Relaxed structures: NaSrSeCl

In NaSrSeCl, every Sr atom was replaced by Ca or Pb. Each began in the structure of NaSrSeCl, and the atoms and the lattice relaxed within its symmetry.

NaSrSeCl (R3m), relaxed in PBEsol (VASP):
{"group": "R3m", "cell": {"a": 4.344, "c": 20.163}, "sites": [["Cl", "3a", 0, 0, 0.7642], ["Na", "3a", 0, 0, 0.002], ["Se", "3a", 0, 0, 0.262], ["Sr", "3a", 0, 0, 0.5156]]}

NaSrSeCl (R3m), relaxed in LDA (GPAW):
{"group": "R3m", "cell": {"a": 4.288, "c": 19.538}, "sites": [["Cl", "3a", 0, 0, 0.7625], ["Na", "3a", 0, 0, 0.0033], ["Se", "3a", 0, 0, 0.2632], ["Sr", "3a", 0, 0, 0.5148]]}

NaSrSeCl (R3m), relaxed in MS2 (GPAW):
{"group": "R3m", "cell": {"a": 4.378, "c": 20.321}, "sites": [["Cl", "3a", 0, 0, 0.2355], ["Na", "3a", 0, 0, 0.9993], ["Se", "3a", 0, 0, 0.7374], ["Sr", "3a", 0, 0, 0.484]]}

NaCaSeCl (R3m), relaxed in PBEsol (VASP):
{"group": "R3m", "cell": {"a": 4.157, "c": 19.943}, "sites": [["Ca", "3a", 0, 0, 0.4835], ["Cl", "3a", 0, 0, 0.2341], ["Na", "3a", 0, 0, 0.9959], ["Se", "3a", 0, 0, 0.7428]]}

NaCaSeCl (R3m), relaxed in LDA (GPAW):
{"group": "R3m", "cell": {"a": 4.096, "c": 19.42}, "sites": [["Ca", "3a", 0, 0, 0.4843], ["Cl", "3a", 0, 0, 0.2352], ["Na", "3a", 0, 0, 0.9949], ["Se", "3a", 0, 0, 0.7418]]}

NaCaSeCl (R3m), relaxed in MS2 (GPAW):
{"group": "R3m", "cell": {"a": 4.191, "c": 20.048}, "sites": [["Ca", "3a", 0, 0, 0.4832], ["Cl", "3a", 0, 0, 0.2341], ["Na", "3a", 0, 0, 0.9969], ["Se", "3a", 0, 0, 0.742]]}

NaPbSeCl (R3m), relaxed in PBEsol (VASP):
{"group": "R3m", "cell": {"a": 4.182, "c": 21.138}, "sites": [["Cl", "3a", 0, 0, 0.7505], ["Na", "3a", 0, 0, 0.0159], ["Pb", "3a", 0, 0, 0.5179], ["Se", "3a", 0, 0, 0.2595]]}

NaPbSeCl (R3m), relaxed in LDA (GPAW):
{"group": "R3m", "cell": {"a": 4.119, "c": 20.688}, "sites": [["Cl", "3a", 0, 0, 0.7496], ["Na", "3a", 0, 0, 0.0161], ["Pb", "3a", 0, 0, 0.5175], ["Se", "3a", 0, 0, 0.2606]]}

NaPbSeCl (R3m), relaxed in MS2 (GPAW):
{"group": "R3m", "cell": {"a": 4.182, "c": 21.379}, "sites": [["Cl", "3a", 0, 0, 0.7491], ["Na", "3a", 0, 0, 0.0166], ["Pb", "3a", 0, 0, 0.5187], ["Se", "3a", 0, 0, 0.2594]]}

NaCaSeCl (R3m), held on the lattice of NaSrSeCl, relaxed in r2SCAN (VASP):
{"group": "R3m", "cell": {"a": 4.38, "c": 20.282}, "sites": [["Ca", "3a", 0, 0, 0.4819], ["Cl", "3a", 0, 0, 0.2308], ["Na", "3a", 0, 0, 0.9996], ["Se", "3a", 0, 0, 0.7438]]}

NaCaSeCl (R3m), held on the lattice of NaSrSeCl, relaxed in PBEsol (VASP):
{"group": "R3m", "cell": {"a": 4.344, "c": 20.163}, "sites": [["Ca", "3a", 0, 0, 0.5177], ["Cl", "3a", 0, 0, 0.7703], ["Na", "3a", 0, 0, 0.0002], ["Se", "3a", 0, 0, 0.2555]]}

NaCaSeCl (R3m), held on the lattice of NaSrSeCl, relaxed in LDA (GPAW):
{"group": "R3m", "cell": {"a": 4.288, "c": 19.541}, "sites": [["Ca", "3a", 0, 0, 0.4831], ["Cl", "3a", 0, 0, 0.2311], ["Na", "3a", 0, 0, 0.9984], ["Se", "3a", 0, 0, 0.7436]]}

NaCaSeCl (R3m), held on the lattice of NaSrSeCl, relaxed in MS2 (GPAW):
{"group": "R3m", "cell": {"a": 4.378, "c": 20.323}, "sites": [["Ca", "3a", 0, 0, 0.482], ["Cl", "3a", 0, 0, 0.2292], ["Na", "3a", 0, 0, 0.0015], ["Se", "3a", 0, 0, 0.7435]]}
